Trigonal HfCrN2 from first principles

HfCrN2 was built from HfMoN2 (P-3m1; itself made from MoN by substitution) by replacing Mo by Ti, then replacing Ti by Cr.

We optimised the atoms and lattice with plane-wave PBE in VASP, keeping the symmetry. We then ran r2SCAN (VASP) and LDA (GPAW) on the result. For comparison we relaxed it with the machine-learned potential PET-OMat-S.

Computing times, on virtual CPUs of a shared server
Method | k-points | One run
PBE (VASP) | 14×14×7 | not given
LDA (GPAW) | 14×14×7 | 3.8 min on 2 CPUs
r2SCAN (VASP) | 14×14×7 | not given
PET-OMat-S | n/a | under 1 s on 1 CPU
One run is the wall time to compute the 4-atom cell from scratch, at fixed geometry with those k-points, plus any analysis of its bands, orbitals and charges, which differs between methods.

The density of states is a broadened average over interpolated bands, and can be 20% or more from the value at the Fermi level itself. Bulk HfCrN2 (HfCrN2) was computed with parallel spins. At its relaxed geometry under PBE, the lower of two antiparallel starts ends within 15 meV per magnetic atom, so the true order is left open.

The crystal is trigonal, P-3m1 (No. 164), with a = 3.056 Å, c = 5.272 Å. Its sites are N 2d (2/3, 1/3, 0.268); Cr 1b (0, 0, 1/2); Hf 1a (0, 0, 0).

Property | Method and value
Formation energy (eV/atom) | PBE gives −0.873, PET-OMat-S gives −0.928
Spin moment per atom (μB) | PBE gives 0.60, r2SCAN gives 0.62, LDA gives 0.58
Volume per atom (Å³) | PBE gives 10.66, PET-OMat-S gives 10.68
Bulk modulus (GPa) | PET-OMat-S gives 223
Density of states within 0.4 eV of E_F (states/eV per atom) | PBE gives 0.33, r2SCAN gives 0.25, LDA gives 0.46

It has no band gap in PBE, and the states at the Fermi level are mainly Cr d and Hf d.

At 0 K, PET-OMat-S finds no imaginary vibration in a supercell of 32 atoms.